Relaxed structures: GeO2

The amount of Te in GeO2 was varied, by putting it in place of one Ge atom in cells of 48, 24 and 12 atoms. In each cell the atoms and the lattice relaxed.

Te substituting for Ge in GeO2 (P42/mnm), 6.25% Te, relaxed in HSE06:
{"group": "Fmmm", "cell": {"a": 11.609, "b": 12.535, "c": 12.627}, "sites": [["Ge", "4b", 0, 0, 0.5], ["Ge", "8c", 0, 0.25, 0.25], ["Ge", "8f", 0.25, 0.25, 0.25], ["Ge", "8g", 0.2433, 0, 0.5], ["Ge", "16n", 0.126, 0, 0.2562], ["Ge", "16o", 0.1268, 0.2486, 0.5], ["O", "8i", 0, 0, 0.1664], ["O", "8i", 0, 0, 0.3522], ["O", "16j", 0.25, 0.25, 0.0979], ["O", "16m", 0, 0.2454, 0.0955], ["O", "16n", 0.2494, 0, 0.1538], ["O", "16o", 0.1226, 0.0971, 0.5], ["O", "16o", 0.1416, 0.1017, 0], ["O", "32p", 0.1248, 0.1536, 0.2522], ["Te", "4a", 0, 0, 0]]}

Te substituting for Ge in GeO2 (P42/mnm), 6.25% Te, relaxed in PBEsol:
{"group": "Fmmm", "cell": {"a": 11.702, "b": 12.595, "c": 12.678}, "sites": [["Ge", "4b", 0, 0, 0.5], ["Ge", "8c", 0, 0.25, 0.25], ["Ge", "8f", 0.25, 0.25, 0.25], ["Ge", "8g", 0.2434, 0, 0.5], ["Ge", "16n", 0.1261, 0, 0.2562], ["Ge", "16o", 0.1267, 0.2485, 0.5], ["O", "8i", 0, 0, 0.1659], ["O", "8i", 0, 0, 0.352], ["O", "16j", 0.25, 0.25, 0.0979], ["O", "16m", 0, 0.2452, 0.0956], ["O", "16n", 0.2492, 0, 0.1536], ["O", "16o", 0.1226, 0.0971, 0.5], ["O", "16o", 0.1409, 0.1015, 0], ["O", "32p", 0.1248, 0.1535, 0.2523], ["Te", "4a", 0, 0, 0]]}

Te substituting for Ge in GeO2 (P42/mnm), 6.25% Te, relaxed in r2SCAN:
{"group": "Fmmm", "cell": {"a": 11.646, "b": 12.544, "c": 12.635}, "sites": [["Ge", "4b", 0, 0, 0.5], ["Ge", "8c", 0, 0.25, 0.25], ["Ge", "8f", 0.25, 0.25, 0.25], ["Ge", "8g", 0.2433, 0, 0.5], ["Ge", "16n", 0.126, 0, 0.2562], ["Ge", "16o", 0.1267, 0.2485, 0.5], ["O", "8i", 0, 0, 0.1663], ["O", "8i", 0, 0, 0.3523], ["O", "16j", 0.25, 0.25, 0.0981], ["O", "16m", 0, 0.2453, 0.0957], ["O", "16n", 0.2494, 0, 0.1536], ["O", "16o", 0.1226, 0.0973, 0.5], ["O", "16o", 0.1417, 0.1018, 0], ["O", "32p", 0.1248, 0.1534, 0.2523], ["Te", "4a", 0, 0, 0]]}

Te substituting for Ge in GeO2 (P42/mnm), 12.5% Te, relaxed in HSE06:
{"group": "Immm", "cell": {"a": 6.316, "b": 6.417, "c": 11.729}, "sites": [["Ge", "2c", 0, 0, 0.5], ["Ge", "4i", 0, 0, 0.2571], ["Ge", "4j", 0, 0.5, 0.1269], ["Ge", "4j", 0, 0.5, 0.371], ["O", "4g", 0, 0.3222, 0], ["O", "4h", 0, 0.312, 0.5], ["O", "8l", 0, 0.3064, 0.2477], ["O", "8m", 0.1913, 0, 0.3781], ["O", "8m", 0.2033, 0, 0.1418], ["Te", "2a", 0, 0, 0]]}

Te substituting for Ge in GeO2 (P42/mnm), 12.5% Te, relaxed in PBEsol:
{"group": "Immm", "cell": {"a": 6.348, "b": 6.441, "c": 11.821}, "sites": [["Ge", "2c", 0, 0, 0.5], ["Ge", "4i", 0, 0, 0.2572], ["Ge", "4j", 0, 0.5, 0.1271], ["Ge", "4j", 0, 0.5, 0.3713], ["O", "4g", 0, 0.3217, 0], ["O", "4h", 0, 0.3116, 0.5], ["O", "8l", 0, 0.3062, 0.2479], ["O", "8m", 0.1917, 0, 0.378], ["O", "8m", 0.2028, 0, 0.1411], ["Te", "2a", 0, 0, 0]]}

Te substituting for Ge in GeO2 (P42/mnm), 12.5% Te, relaxed in r2SCAN:
{"group": "Immm", "cell": {"a": 6.32, "b": 6.421, "c": 11.773}, "sites": [["Ge", "2c", 0, 0, 0.5], ["Ge", "4i", 0, 0, 0.2572], ["Ge", "4j", 0, 0.5, 0.127], ["Ge", "4j", 0, 0.5, 0.371], ["O", "4g", 0, 0.3221, 0], ["O", "4h", 0, 0.3115, 0.5], ["O", "8l", 0, 0.3059, 0.2477], ["O", "8m", 0.1918, 0, 0.378], ["O", "8m", 0.2035, 0, 0.1419], ["Te", "2a", 0, 0, 0]]}

Te substituting for Ge in GeO2 (P42/mnm), 25% Te, relaxed in HSE06:
{"group": "Immm", "cell": {"a": 6.041, "b": 6.365, "c": 6.58}, "sites": [["Ge", "2b", 0, 0.5, 0.5], ["Ge", "4f", 0.2464, 0, 0.5], ["O", "4i", 0, 0, 0.3197], ["O", "4j", 0, 0.5, 0.1847], ["O", "8n", 0.223, 0.2991, 0.5], ["Te", "2a", 0, 0, 0]]}

Te substituting for Ge in GeO2 (P42/mnm), 25% Te, relaxed in PBEsol:
{"group": "Immm", "cell": {"a": 6.088, "b": 6.398, "c": 6.597}, "sites": [["Ge", "2b", 0, 0.5, 0.5], ["Ge", "4f", 0.2469, 0, 0.5], ["O", "4i", 0, 0, 0.3194], ["O", "4j", 0, 0.5, 0.1855], ["O", "8n", 0.224, 0.2991, 0.5], ["Te", "2a", 0, 0, 0]]}

Te substituting for Ge in GeO2 (P42/mnm), 25% Te, relaxed in r2SCAN:
{"group": "Immm", "cell": {"a": 6.07, "b": 6.368, "c": 6.584}, "sites": [["Ge", "2b", 0, 0.5, 0.5], ["Ge", "4f", 0.2465, 0, 0.5], ["O", "4i", 0, 0, 0.3196], ["O", "4j", 0, 0.5, 0.1853], ["O", "8n", 0.2227, 0.2987, 0.5], ["Te", "2a", 0, 0, 0]]}
